PdIrSi (Amm2)

This crystal was built from PdNiSi (Amm2; itself made from Pd2Si by substitution) by replacing Ni by Ir.

Structure relaxed by PBEsol in a DFT program. Relaxed separately: the machine-learned potential PET-OMat-S.

Computing times, on virtual CPUs of a shared Intel Xeon (Granite Rapids) server
Method | k-points | One run
PBEsol | 10×6×6 | 94 s on 2 CPUs
r2SCAN+rVV10 | 10×6×6 | 4.4 min on 1 CPU
PET-OMat-S | n/a | under 1 s on 1 CPU
One run is the wall time to compute the 9-atom cell from scratch, at fixed geometry with those k-points, plus any analysis of its bands, orbitals and charges, which differs between methods.

A machine-learned potential finds that this structure, once disturbed, distorts and gains at least 5 meV per atom. The density of states is a broadened average over interpolated bands, and can be 20% or more from the value at the Fermi level itself.

The crystal is orthorhombic (Amm2). Its primitive cell in extended XYZ format, in Å:
9
Lattice="-3.7084 0 0.0001 -0.0001 5.5812 -3.0303 -0.0001 -5.5812 -3.0303" pbc="T T T"
Si -3.708 1.909 -2.936
Si -3.708 -1.909 -2.936
Si -1.854 0 -0.06
Ir 0 0 -1.553
Ir -1.854 2.122 -1.355
Ir -1.854 -2.122 -1.355
Pd -3.709 -1.452 -5.196
Pd -3.709 1.452 -5.196
Pd -1.854 0 -3.656

At 0 K, PET-OMat-S finds it unstable against strain.

Formation energy (eV/atom): PBEsol gives −0.527, PET-OMat-S gives −0.508
Volume per atom (Å³): PBEsol gives 13.94, PET-OMat-S gives 14.47
Density of states at E_F (states/eV per atom): PBEsol gives 0.44

It has no band gap in PBEsol.